Relaxed structures: BaO

A uniaxial stress strained BaO along [001]. Positive strain is tensile. The atoms and the rest of the lattice relaxed, so that the only stress is the imposed one.

BaO (Fm-3m), relaxed in rev-vdW-DF2 (CP2K):
{"group": "Fm-3m", "cell": {"a": 5.605}, "sites": [["Ba", "4a", 0, 0, 0], ["O", "4b", 0, 0, 0.5]]}

BaO (Fm-3m), +0.8% uniaxial strain along [001], relaxed in HSE06 (our DFT code):
{"group": "I4/mmm", "cell": {"a": 3.903, "c": 5.576}, "sites": [["Ba", "2a", 0, 0, 0], ["O", "2b", 0, 0, 0.5]]}

BaO (Fm-3m), +0.8% uniaxial strain along [001], relaxed in PBEsol (our DFT code):
{"group": "I4/mmm", "cell": {"a": 3.874, "c": 5.534}, "sites": [["Ba", "2a", 0, 0, 0], ["O", "2b", 0, 0, 0.5]]}

BaO (Fm-3m), +0.8% uniaxial strain along [001], relaxed in r2SCAN (our DFT code):
{"group": "I4/mmm", "cell": {"a": 3.912, "c": 5.589}, "sites": [["Ba", "2a", 0, 0, 0], ["O", "2b", 0, 0, 0.5]]}

BaO (Fm-3m), +0.8% uniaxial strain along [001], relaxed in rev-vdW-DF2 (CP2K):
{"group": "I4/mmm", "cell": {"a": 3.957, "c": 5.65}, "sites": [["Ba", "2a", 0, 0, 0], ["O", "2b", 0, 0, 0.5]]}

BaO (Fm-3m), +1.6% uniaxial strain along [001], relaxed in HSE06 (our DFT code):
{"group": "I4/mmm", "cell": {"a": 3.894, "c": 5.62}, "sites": [["Ba", "2a", 0, 0, 0], ["O", "2b", 0, 0, 0.5]]}

BaO (Fm-3m), +1.6% uniaxial strain along [001], relaxed in PBEsol (our DFT code):
{"group": "I4/mmm", "cell": {"a": 3.866, "c": 5.578}, "sites": [["Ba", "2a", 0, 0, 0], ["O", "2b", 0, 0, 0.5]]}

BaO (Fm-3m), +1.6% uniaxial strain along [001], relaxed in r2SCAN (our DFT code):
{"group": "I4/mmm", "cell": {"a": 3.904, "c": 5.633}, "sites": [["Ba", "2a", 0, 0, 0], ["O", "2b", 0, 0, 0.5]]}

BaO (Fm-3m), +1.6% uniaxial strain along [001], relaxed in rev-vdW-DF2 (CP2K):
{"group": "I4/mmm", "cell": {"a": 3.95, "c": 5.695}, "sites": [["Ba", "2a", 0, 0, 0], ["O", "2b", 0, 0, 0.5]]}

BaO (Fm-3m), +2.4% uniaxial strain along [001], relaxed in HSE06 (our DFT code):
{"group": "I4/mmm", "cell": {"a": 3.886, "c": 5.664}, "sites": [["Ba", "2a", 0, 0, 0], ["O", "2b", 0, 0, 0.5]]}

BaO (Fm-3m), +2.4% uniaxial strain along [001], relaxed in PBEsol (our DFT code):
{"group": "I4/mmm", "cell": {"a": 3.859, "c": 5.622}, "sites": [["Ba", "2a", 0, 0, 0], ["O", "2b", 0, 0, 0.5]]}

BaO (Fm-3m), +2.4% uniaxial strain along [001], relaxed in r2SCAN (our DFT code):
{"group": "I4/mmm", "cell": {"a": 3.897, "c": 5.677}, "sites": [["Ba", "2a", 0, 0, 0], ["O", "2b", 0, 0, 0.5]]}

BaO (Fm-3m), +2.4% uniaxial strain along [001], relaxed in rev-vdW-DF2 (CP2K):
{"group": "I4/mmm", "cell": {"a": 3.943, "c": 5.74}, "sites": [["Ba", "2a", 0, 0, 0], ["O", "2b", 0, 0, 0.5]]}

BaO (Fm-3m), +2.4% uniaxial strain along [001], other dimensions held, relaxed in HSE06 (our DFT code):
{"group": "I4/mmm", "cell": {"a": 3.911, "c": 5.664}, "sites": [["Ba", "2a", 0, 0, 0], ["O", "2b", 0, 0, 0.5]]}

BaO (Fm-3m), +2.4% uniaxial strain along [001], other dimensions held, relaxed in PBEsol (our DFT code):
{"group": "I4/mmm", "cell": {"a": 3.882, "c": 5.622}, "sites": [["Ba", "2a", 0, 0, 0], ["O", "2b", 0, 0, 0.5]]}

BaO (Fm-3m), +2.4% uniaxial strain along [001], other dimensions held, relaxed in r2SCAN (our DFT code):
{"group": "I4/mmm", "cell": {"a": 3.92, "c": 5.677}, "sites": [["Ba", "2a", 0, 0, 0], ["O", "2b", 0, 0, 0.5]]}

BaO (Fm-3m), +2.4% uniaxial strain along [001], other dimensions held, relaxed in rev-vdW-DF2 (CP2K):
{"group": "I4/mmm", "cell": {"a": 3.963, "c": 5.74}, "sites": [["Ba", "2a", 0, 0, 0], ["O", "2b", 0, 0, 0.5]]}
